CaAgGeSi2 (I4mm)

This crystal was built from CaPtGeSi2 (I4mm) by replacing Pt by Ag.

Our DFT code relaxed the cell in r2SCAN, with our DFT code's soft PAW datasets, plane waves to 500 eV, Gaussian smearing of 0.1 eV. A copy was also relaxed with PBEsol (our DFT code).

Computing times, on virtual CPUs of a shared AMD EPYC server
Method | k-points | One run
r2SCAN (our DFT code) | 10×10×10 | 79 s on 1 CPU
PBEsol (our DFT code) | 10×10×10 | 44 s on 1 CPU
MS2 (VASP) | 10×10×10 | not given
HSE06 (our DFT code) | 8×8×8 | 92 s on 4 CPUs
HSE03 (our DFT code) | 8×8×8 | 85 s on 4 CPUs
One run is the wall time to compute the 5-atom cell from scratch, at fixed geometry with those k-points, plus any analysis of its bands, orbitals and charges, which differs between methods.

The plasma energy is the unscreened one, from the bands' slopes on the Fermi surface, which was sampled on a fine grid of its own, and not on the k-mesh. It is not the plasmon's energy, which is shifted by transitions between bands. Among metals that have been measured, Drude fits to optical data mostly come within 10% of such values for simple and noble metals. They are up to about 40% lower for transition metals and their compounds, and lower still for strongly correlated ones. The mean over directions is a root mean square, and can be far from the value in any one direction: here the values in the basal plane and along c differ by a factor of up to 2.7. The product ρλ of resistivity and mean free path follows from the Fermi surface alone, which was sampled on a fine grid of its own, and not on the k-mesh. It assumes one mean free path λ for all electrons, and gives neither ρ nor λ by itself. The smaller it is, the less resistivity a thin film's or wire's surfaces add. As a guide to real films it is rough: among metals that have been measured, fits to resistivity against thickness match it for some, and are larger for most, at times tenfold. The mean over directions is a harmonic one, and can be far from the value in any one direction: here the values in the basal plane and along c differ by a factor of up to 5.2.

Property | r2SCAN | PBEsol
Formation energy (eV/atom) | −0.108 | −0.200
Volume per atom (Å³) | 19.58 | 19.19
Drude plasma energy (mean over directions), in eV | 5.57 | 5.53
Resistivity times mean free path, ρλ (mean over directions), in 10⁻¹⁶ Ω m² | 18.0 | 16.9

It has no band gap in r2SCAN. It has none in HSE06 or HSE03 either.

At 0 K, r2SCAN finds an imaginary vibration in a supercell of 135 atoms, which may only come from too few k-points, though PBEsol finds no imaginary vibration in a supercell of 135 atoms.

The crystal is tetragonal (I4mm). Its primitive cell in extended XYZ format, in Å:
5
Lattice="-4.3581 0 0 0 4.3581 0 2.1791 -2.1791 -5.154" pbc="T T T"
Si -2.179 0 -2.706
Si 0 2.179 -2.706
Ca 0 0 -0.051
Ge 0 0 -4.03
Ag -2.179 2.179 -1.416